Relaxed structures: MnTe

Biaxial strain was applied to MnTe in the (0001) plane. Positive strain is tensile. The atoms and the rest of the lattice relaxed, so that the only stress is the imposed one.

MnTe (P63/mmc), spin-polarized, relaxed in AM05 (Quantum ESPRESSO):
{"group": "P6_3/mmc", "cell": {"a": 4.005, "c": 6.224}, "sites": [["Mn", "2a", 0, 0, 0], ["Te", "2c", "1/3", "2/3", 0.25]]}

MnTe (P63/mmc), spin-polarized, relaxed in PBE (CP2K):
{"group": "P6_3/mmc", "cell": {"a": 4.136, "c": 6.539}, "sites": [["Mn", "2a", 0, 0, 0], ["Te", "2c", "1/3", "2/3", 0.25]]}

MnTe (P63/mmc), -0.5% biaxial strain in the (0001) plane, spin-polarized, relaxed in PBEsol (GPAW) (doubtful):
{"group": "P6_3/mmc", "cell": {"a": 3.952, "c": 6.214}, "sites": [["Mn", "2a", 0, 0, 0], ["Te", "2c", "1/3", "2/3", 0.25]]}

MnTe (P63/mmc), -0.5% biaxial strain in the (0001) plane, spin-polarized, relaxed in PBE (CP2K):
{"group": "P6_3/mmc", "cell": {"a": 4.116, "c": 6.568}, "sites": [["Mn", "2a", 0, 0, 0], ["Te", "2c", "1/3", "2/3", 0.25]]}

MnTe (P63/mmc), -1% biaxial strain in the (0001) plane, spin-polarized, relaxed in PBE (CP2K):
{"group": "P6_3/mmc", "cell": {"a": 4.095, "c": 6.596}, "sites": [["Mn", "2a", 0, 0, 0], ["Te", "2c", "1/3", "2/3", 0.25]]}

MnTe (P63/mmc), -1.5% biaxial strain in the (0001) plane, spin-polarized, relaxed in PBEsol (GPAW) (doubtful):
{"group": "P6_3/mmc", "cell": {"a": 3.913, "c": 6.259}, "sites": [["Mn", "2a", 0, 0, 0], ["Te", "2c", "1/3", "2/3", 0.25]]}

MnTe (P63/mmc), -1.5% biaxial strain in the (0001) plane, spin-polarized, relaxed in AM05 (Quantum ESPRESSO):
{"group": "P6_3/mmc", "cell": {"a": 3.945, "c": 6.307}, "sites": [["Mn", "2a", 0, 0, 0], ["Te", "2c", "1/3", "2/3", 0.25]]}

MnTe (P63/mmc), -1.5% biaxial strain in the (0001) plane, spin-polarized, relaxed in PBE (CP2K):
{"group": "P6_3/mmc", "cell": {"a": 4.074, "c": 6.624}, "sites": [["Mn", "2a", 0, 0, 0], ["Te", "2c", "1/3", "2/3", 0.25]]}

MnTe (P63/mmc), -1.5% biaxial strain in the (0001) plane, other dimensions held, spin-polarized, relaxed in PBEsol (GPAW) (doubtful):
{"group": "P6_3/mmc", "cell": {"a": 3.913, "c": 6.19}, "sites": [["Mn", "2a", 0, 0, 0], ["Te", "2c", "1/3", "2/3", 0.25]]}

MnTe (P63/mmc), -1.5% biaxial strain in the (0001) plane, other dimensions held, spin-polarized, relaxed in PBE (CP2K):
{"group": "P6_3/mmc", "cell": {"a": 4.074, "c": 6.54}, "sites": [["Mn", "2a", 0, 0, 0], ["Te", "2c", "1/3", "2/3", 0.25]]}
